Relaxed structures: Mg3Pb4S7

Shear strain was applied to Mg3Pb4S7 between [1-100] and [0001]. The strain is the decrease of the right angle between them, in hundredths of a radian. Indices refer to the conventional cell of the ordered crystal (R-3m). On the cubic axes of the simpler crystal in which Mg and Pb aren't told apart, [0001] is of the type <111> and [1-100] is of the type <211>. Only the atoms relaxed in the strained cells.

Mg3Pb4S7 (R-3m), relaxed in HSE06 (VASP):
{"group": "R-3m", "cell": {"a": 3.956, "c": 69.702}, "sites": [["Mg", "3b", 0, 0, 0.5], ["Mg", "6c", 0, 0, 0.2079], ["Pb", "6c", 0, 0, 0.0787], ["Pb", "6c", 0, 0, 0.3596], ["S", "3a", 0, 0, 0], ["S", "6c", 0, 0, 0.1461], ["S", "6c", 0, 0, 0.2809], ["S", "6c", 0, 0, 0.4389]]}

Mg3Pb4S7 (R-3m), relaxed in PBEsol (VASP):
{"group": "R-3m", "cell": {"a": 3.929, "c": 69.293}, "sites": [["Mg", "3b", 0, 0, 0.5], ["Mg", "6c", 0, 0, 0.2081], ["Pb", "6c", 0, 0, 0.0785], ["Pb", "6c", 0, 0, 0.3595], ["S", "3a", 0, 0, 0], ["S", "6c", 0, 0, 0.146], ["S", "6c", 0, 0, 0.281], ["S", "6c", 0, 0, 0.4388]]}

Mg3Pb4S7 (R-3m), +0.75% shear strain between [1-100] and [0001], relaxed in HSE06 (VASP):
{"group": "C2/m", "cell": {"a": 6.852, "b": 3.956, "c": 23.329, "beta": 95.19}, "sites": [["Mg", "2d", 0, 0.5, 0.5], ["Mg", "4i", 0.2089, 0, 0.6239], ["Pb", "4i", 0.0778, 0, 0.2361], ["Pb", "4i", 0.1408, 0.5, 0.9213], ["S", "2a", 0, 0, 0], ["S", "4i", 0.0626, 0.5, 0.6833], ["S", "4i", 0.1458, 0, 0.4382], ["S", "4i", 0.2183, 0.5, 0.1574]]}

Mg3Pb4S7 (R-3m), +0.75% shear strain between [1-100] and [0001], relaxed in PBEsol (VASP):
{"group": "C2/m", "cell": {"a": 6.805, "b": 3.929, "c": 23.192, "beta": 95.18}, "sites": [["Mg", "2d", 0, 0.5, 0.5], ["Mg", "4i", 0.209, 0, 0.6244], ["Pb", "4i", 0.0776, 0, 0.2355], ["Pb", "4i", 0.1408, 0.5, 0.9215], ["S", "2a", 0, 0, 0], ["S", "4i", 0.0626, 0.5, 0.6837], ["S", "4i", 0.1457, 0, 0.438], ["S", "4i", 0.2184, 0.5, 0.1571]]}

Mg3Pb4S7 (R-3m), +0.75% shear strain between [1-100] and [0001], relaxed in r2SCAN (VASP):
{"group": "C2/m", "cell": {"a": 6.854, "b": 3.957, "c": 23.444, "beta": 95.16}, "sites": [["Mg", "2d", 0, 0.5, 0.5], ["Mg", "4i", 0.209, 0, 0.6238], ["Pb", "4i", 0.0778, 0, 0.236], ["Pb", "4i", 0.1408, 0.5, 0.9213], ["S", "2a", 0, 0, 0], ["S", "4i", 0.0625, 0.5, 0.6829], ["S", "4i", 0.1458, 0, 0.4383], ["S", "4i", 0.2184, 0.5, 0.1574]]}

Mg3Pb4S7 (R-3m), +1.5% shear strain between [1-100] and [0001], relaxed in HSE06 (VASP):
{"group": "C2/m", "cell": {"a": 6.852, "b": 3.956, "c": 23.312, "beta": 94.76}, "sites": [["Mg", "2d", 0, 0.5, 0.5], ["Mg", "4i", 0.2099, 0, 0.6239], ["Pb", "4i", 0.077, 0, 0.2361], ["Pb", "4i", 0.1411, 0.5, 0.9213], ["S", "2a", 0, 0, 0], ["S", "4i", 0.0641, 0.5, 0.6833], ["S", "4i", 0.1456, 0, 0.4382], ["S", "4i", 0.2176, 0.5, 0.1574]]}

Mg3Pb4S7 (R-3m), +1.5% shear strain between [1-100] and [0001], relaxed in PBEsol (VASP):
{"group": "C2/m", "cell": {"a": 6.805, "b": 3.929, "c": 23.175, "beta": 94.76}, "sites": [["Mg", "2d", 0, 0.5, 0.5], ["Mg", "4i", 0.2099, 0, 0.6244], ["Pb", "4i", 0.0768, 0, 0.2355], ["Pb", "4i", 0.1411, 0.5, 0.9215], ["S", "2a", 0, 0, 0], ["S", "4i", 0.0639, 0.5, 0.6837], ["S", "4i", 0.1455, 0, 0.438], ["S", "4i", 0.2177, 0.5, 0.1571]]}

Mg3Pb4S7 (R-3m), +1.5% shear strain between [1-100] and [0001], relaxed in r2SCAN (VASP):
{"group": "C2/m", "cell": {"a": 6.854, "b": 3.957, "c": 23.428, "beta": 94.74}, "sites": [["Mg", "2d", 0, 0.5, 0.5], ["Mg", "4i", 0.2099, 0, 0.6238], ["Pb", "4i", 0.0769, 0, 0.236], ["Pb", "4i", 0.1411, 0.5, 0.9213], ["S", "2a", 0, 0, 0], ["S", "4i", 0.0639, 0.5, 0.6829], ["S", "4i", 0.1455, 0, 0.4383], ["S", "4i", 0.2177, 0.5, 0.1574]]}

Mg3Pb4S7 (R-3m), +2.25% shear strain between [1-100] and [0001], relaxed in HSE06 (VASP):
{"group": "C2/m", "cell": {"a": 6.852, "b": 3.956, "c": 23.296, "beta": 94.34}, "sites": [["Mg", "2d", 0, 0.5, 0.5], ["Mg", "4i", 0.2107, 0, 0.6239], ["Pb", "4i", 0.0763, 0, 0.2361], ["Pb", "4i", 0.1414, 0.5, 0.9213], ["S", "2a", 0, 0, 0], ["S", "4i", 0.0655, 0.5, 0.6833], ["S", "4i", 0.1454, 0, 0.4382], ["S", "4i", 0.2169, 0.5, 0.1574]]}

Mg3Pb4S7 (R-3m), +2.25% shear strain between [1-100] and [0001], relaxed in PBEsol (VASP):
{"group": "C2/m", "cell": {"a": 6.805, "b": 3.929, "c": 23.159, "beta": 94.33}, "sites": [["Mg", "2d", 0, 0.5, 0.5], ["Mg", "4i", 0.2108, 0, 0.6244], ["Pb", "4i", 0.076, 0, 0.2355], ["Pb", "4i", 0.1414, 0.5, 0.9215], ["S", "2a", 0, 0, 0], ["S", "4i", 0.0652, 0.5, 0.6837], ["S", "4i", 0.1453, 0, 0.438], ["S", "4i", 0.2171, 0.5, 0.1571]]}

Mg3Pb4S7 (R-3m), +2.25% shear strain between [1-100] and [0001], relaxed in r2SCAN (VASP):
{"group": "C2/m", "cell": {"a": 6.854, "b": 3.957, "c": 23.412, "beta": 94.31}, "sites": [["Mg", "2d", 0, 0.5, 0.5], ["Mg", "4i", 0.2108, 0, 0.6239], ["Pb", "4i", 0.0761, 0, 0.236], ["Pb", "4i", 0.1414, 0.5, 0.9213], ["S", "2a", 0, 0, 0], ["S", "4i", 0.0652, 0.5, 0.683], ["S", "4i", 0.1453, 0, 0.4383], ["S", "4i", 0.217, 0.5, 0.1574]]}
